Relaxed structures: Ta5AuS

One point defect at a time was put into Ta5AuS: S vacancy; Au vacancy; S interstitial. The perfect cell has 28 atoms. Its lattice was held, and the atoms relaxed.

Ta5AuS (F-43m), relaxed in PBE (VASP):
{"group": "F-43m", "cell": {"a": 12.608}, "sites": [["Au", "16e", 0.1493, 0.1493, 0.1493], ["S", "16e", 0.1187, 0.3813, 0.6187], ["Ta", "16e", 0.082, 0.082, 0.582], ["Ta", "16e", 0.1325, 0.1325, 0.3675], ["Ta", "24f", 0, 0, 0.2228], ["Ta", "24g", 0.0534, 0.25, 0.75]]}

A neutral S vacancy in Ta5AuS (F-43m), 28-atom cell, relaxed in PBE (VASP):
{"group": "R3m", "cell": {"a": 8.915, "c": 21.837}, "sites": [["Au", "3a", 0, 0, 0.9005], ["Au", "9b", 0.1959, 0.3919, 0.6995], ["S", "9b", 0.1725, 0.345, 0.4581], ["Ta", "3a", 0, 0, 0.1166], ["Ta", "3a", 0, 0, 0.3315], ["Ta", "9b", 0.0183, 0.5091, 0.6276], ["Ta", "9b", 0.0368, 0.5184, 0.4912], ["Ta", "9b", 0.0864, 0.5432, 0.2339], ["Ta", "9b", 0.1103, 0.2205, 0.2227], ["Ta", "9b", 0.189, 0.3779, 0.3409], ["Ta", "9b", 0.2017, 0.4035, 0.0994]]}

A neutral Au vacancy in Ta5AuS (F-43m), 28-atom cell, relaxed in PBE (VASP):
{"group": "R3m", "cell": {"a": 8.915, "c": 21.837}, "sites": [["Au", "9b", 0.0677, 0.5339, 0.6332], ["S", "3a", 0, 0, 0.3614], ["S", "9b", 0.0183, 0.5091, 0.8764], ["Ta", "3a", 0, 0, 0.6696], ["Ta", "3a", 0, 0, 0.8819], ["Ta", "9b", 0.033, 0.5165, 0.9907], ["Ta", "9b", 0.0725, 0.5362, 0.233], ["Ta", "9b", 0.1821, 0.3642, 0.7091], ["Ta", "9b", 0.1895, 0.3789, 0.8401], ["Ta", "9b", 0.2097, 0.4193, 0.1017], ["Ta", "9b", 0.2193, 0.1097, 0.7778]]}

A neutral S interstitial in Ta5AuS (F-43m), 28-atom cell, relaxed in PBE (VASP):
{"group": "F-43m", "cell": {"a": 12.608}, "sites": [["Au", "16e", 0.0996, 0.0996, 0.9004], ["S", "4b", 0, 0, 0.5], ["S", "16e", 0.1442, 0.1442, 0.6442], ["Ta", "16e", 0.118, 0.118, 0.118], ["Ta", "16e", 0.1685, 0.1685, 0.3315], ["Ta", "24f", 0, 0, 0.3005], ["Ta", "24g", 0.0228, 0.25, 0.75]]}
